Crystal record: Mg2Cd2Zn2Te5Se (Pm)

Mg2Cd2Zn2Te5Se was derived from MgCdZnS3 (R3m; itself made from ZnS by substitution) by replacing S by Te, then replacing 16.7% of the Te by Se in an ordered pattern.

Our DFT code relaxed the cell in r2SCAN, with our DFT code's soft PAW datasets, plane waves to 500 eV, Gaussian smearing of 0.02 eV. That geometry also served for the hybrid HSE06 (VASP). A copy was also relaxed with PBEsol (our DFT code).

Computing times, on virtual CPUs of a shared Intel Xeon server
Method | k-points | One run
r2SCAN (our DFT code) | 6×4×2 | 5.7 min on 2 CPUs
PBEsol (our DFT code) | 6×4×2 | 4.4 min on 2 CPUs
r2SCAN-L (VASP) | 6×4×2 | not given
HSE06 (VASP) | 3×2×1 | not given
One run is the wall time to compute the 12-atom cell from scratch, at fixed geometry with those k-points, plus any analysis of its bands, orbitals and charges, which differs between methods.

Spin-orbit coupling is left out of the properties listed below, though the crystal holds Te.

data_Mg2Cd2Zn2Te5Se
_symmetry_space_group_name_H-M 'Pm'
_symmetry_Int_Tables_number 6
_cell_length_a 7.695
_cell_length_b 4.444
_cell_length_c 11.262
_cell_angle_alpha 90
_cell_angle_beta 103.14
_cell_angle_gamma 90
loop_
_atom_site_label
_atom_site_fract_x
_atom_site_fract_y
_atom_site_fract_z
Mg1 0.9538 0.5 0.3137
Mg2 0.4231 0 0.3224
Se1 0.0793 0 0.2417
Te1 0.5812 0.5 0.2435
Te2 0.026 0.5 0.5696
Te3 0.5247 0 0.5775
Te4 0.3077 0 0.9311
Te5 0.8141 0.5 0.9336
Zn1 0.0052 0 0.0142
Zn2 0.5006 0.5 0.0032
Cd1 0.2219 0 0.675
Cd2 0.7291 0.5 0.6743

Property | r2SCAN | HSE06 | PBEsol
Band gap (eV) | 1.58 | 1.95 | 1.04
Formation energy (eV/atom) | −0.768 | n/a | −0.574
Volume per atom (Å³) | 31.25 | n/a | 30.58
Bulk modulus (GPa) | n/a | n/a | 43

In r2SCAN the gap is direct in this ordered cell; the valence edge is mainly Te p; the conduction edge is mainly Zn s and Te s.

At 0 K, r2SCAN finds no imaginary vibration at the zone centre. Its r2SCAN energy of mixing from MgCdZnTe3 and MgCdZnSe3 in the R3m structure is −10 meV/atom.